Relaxed structures: ZrB2

In ZrB2, one B atom in 16 was replaced by S or Br. All runs used one cell of 24 atoms, in which the atoms and the lattice relaxed.

ZrB2 (P6/mmm), relaxed in mBEEF (VASP):
{"group": "P6/mmm", "cell": {"a": 3.149, "c": 3.547}, "sites": [["B", "2d", "1/3", "2/3", 0.5], ["Zr", "1a", 0, 0, 0]]}

S substituting for B in ZrB2 (P6/mmm), 1 in 16, relaxed in r2SCAN (VASP):
{"group": "P-6m2", "cell": {"a": 6.394, "c": 7.159}, "sites": [["B", "1b", 0, 0, 0.5], ["B", "1e", "2/3", "1/3", 0], ["B", "1f", "2/3", "1/3", 0.5], ["B", "3j", 0.1822, 0.3643, 0], ["B", "3j", 0.5007, 0.0013, 0], ["B", "3k", 0.0009, 0.5004, 0.5], ["B", "3k", 0.166, 0.332, 0.5], ["S", "1a", 0, 0, 0], ["Zr", "2h", "1/3", "2/3", 0.2532], ["Zr", "6n", 0.338, 0.169, 0.2544]]}

S substituting for B in ZrB2 (P6/mmm), 1 in 16, relaxed in PBEsol (GPAW):
{"group": "P-6m2", "cell": {"a": 6.37, "c": 7.029}, "sites": [["B", "1b", 0, 0, 0.5], ["B", "1e", "2/3", "1/3", 0], ["B", "1f", "2/3", "1/3", 0.5], ["B", "3j", 0.1811, 0.3623, 0], ["B", "3j", 0.5009, 0.0017, 0], ["B", "3k", 0.0006, 0.5003, 0.5], ["B", "3k", 0.1659, 0.3318, 0.5], ["S", "1a", 0, 0, 0], ["Zr", "2h", "1/3", "2/3", 0.2533], ["Zr", "6n", 0.337, 0.1685, 0.2529]]}

S substituting for B in ZrB2 (P6/mmm), 1 in 16, relaxed in mBEEF (VASP):
{"group": "P-6m2", "cell": {"a": 6.346, "c": 7.171}, "sites": [["B", "1b", 0, 0, 0.5], ["B", "1e", "2/3", "1/3", 0], ["B", "1f", "2/3", "1/3", 0.5], ["B", "3j", 0.1824, 0.3647, 0], ["B", "3j", 0.5011, 0.0022, 0], ["B", "3k", 0.0008, 0.5004, 0.5], ["B", "3k", 0.166, 0.3321, 0.5], ["S", "1a", 0, 0, 0], ["Zr", "2h", "1/3", "2/3", 0.2539], ["Zr", "6n", 0.338, 0.169, 0.2548]]}

Br substituting for B in ZrB2 (P6/mmm), 1 in 16, relaxed in r2SCAN (VASP):
{"group": "P-6m2", "cell": {"a": 6.473, "c": 7.419}, "sites": [["B", "1b", 0, 0, 0.5], ["B", "1e", "2/3", "1/3", 0], ["B", "1f", "2/3", "1/3", 0.5], ["B", "3j", 0.2382, 0.4764, 0], ["B", "3j", 0.5067, 0.0135, 0], ["B", "3k", 0.1631, 0.3262, 0.5], ["B", "3k", 0.5024, 0.0048, 0.5], ["Br", "1a", 0, 0, 0], ["Zr", "2h", "1/3", "2/3", 0.2872], ["Zr", "6n", 0.3429, 0.1715, 0.2644]]}

Br substituting for B in ZrB2 (P6/mmm), 1 in 16, relaxed in PBEsol (GPAW):
{"group": "P-6m2", "cell": {"a": 6.44, "c": 7.154}, "sites": [["B", "1b", 0, 0, 0.5], ["B", "1e", "2/3", "1/3", 0], ["B", "1f", "2/3", "1/3", 0.5], ["B", "3j", 0.203, 0.4059, 0], ["B", "3j", 0.5021, 0.0043, 0], ["B", "3k", 0.1653, 0.3305, 0.5], ["B", "3k", 0.5001, 0.0002, 0.5], ["Br", "1a", 0, 0, 0], ["Zr", "2h", "1/3", "2/3", 0.268], ["Zr", "6n", 0.3433, 0.1717, 0.2601]]}

Br substituting for B in ZrB2 (P6/mmm), 1 in 16, relaxed in mBEEF (VASP):
{"group": "P-6m2", "cell": {"a": 6.427, "c": 7.374}, "sites": [["B", "1b", 0, 0, 0.5], ["B", "1e", "2/3", "1/3", 0], ["B", "1f", "2/3", "1/3", 0.5], ["B", "3j", 0.224, 0.448, 0], ["B", "3j", 0.5046, 0.0092, 0], ["B", "3k", 0.1642, 0.3284, 0.5], ["B", "3k", 0.5015, 0.0029, 0.5], ["Br", "1a", 0, 0, 0], ["Zr", "2h", "1/3", "2/3", 0.2811], ["Zr", "6n", 0.343, 0.1715, 0.2647]]}
